Relaxed structures: ZrCl2

Sheets with different numbers of (0001) layers were taken from layered ZrCl2, stacked as in the bulk. Each sheet stands free in vacuum, and its atoms and in-plane lattice relaxed.

ZrCl2 (R3m), relaxed in PBE+D3(BJ) (GPAW):
{"group": "R3m", "cell": {"a": 3.368, "c": 19.152}, "sites": [["Cl", "3a", 0, 0, 0.2443], ["Cl", "3a", 0, 0, 0.4225], ["Zr", "3a", 0, 0, 0.0001]]}

A sheet of ZrCl2 (R3m), 1 layer, relaxed in PBE+D3(BJ) (GPAW):
3
Lattice="3.3675 0 0 -1.6838 2.9164 0 0 0 16.4139" pbc="T T F"
Cl 1.684 0.972 6.489
Zr 0 0 8.207
Cl 1.684 0.972 9.925

A sheet of ZrCl2 (R3m), 2 layers, relaxed in PBE+D3(BJ) (GPAW):
6
Lattice="3.3669 0 0 -1.6834 2.9158 0 0 0 22.798" pbc="T T F"
Cl 1.683 0.972 6.458
Zr 0 0 8.175
Cl 1.683 0.972 9.886
Cl 0 1.944 12.912
Zr 1.683 0.972 14.623
Cl 0 1.944 16.34

A sheet of ZrCl2 (R3m), 3 layers, relaxed in PBE+D3(BJ) (GPAW):
9
Lattice="3.3664 0 0 -1.6832 2.9154 0 0 0 29.1821" pbc="T T F"
Cl 1.683 0.972 6.427
Zr 0 0 8.144
Cl 1.683 0.972 9.856
Cl 0 1.944 12.88
Zr 1.683 0.972 14.591
Cl 0 1.944 16.301
Cl 0 0 19.327
Zr 0 1.944 21.038
Cl 0 0 22.755

A sheet of ZrCl2 (R3m), 5 layers, relaxed in PBE+D3(BJ) (GPAW):
15
Lattice="3.3659 0 0 -1.683 2.915 0 0 0 41.9502" pbc="T T F"
Cl 1.683 0.972 6.357
Zr 0 0 8.075
Cl 1.683 0.972 9.786
Cl 0 1.943 12.815
Zr 1.683 0.972 14.526
Cl 0 1.943 16.237
Cl 0 0 19.264
Zr 0 1.943 20.975
Cl 0 0 22.685
Cl 1.683 0.972 25.713
Zr 0 0 27.424
Cl 1.683 0.972 29.135
Cl 0 1.943 32.165
Zr 1.683 0.972 33.877
Cl 0 1.943 35.594
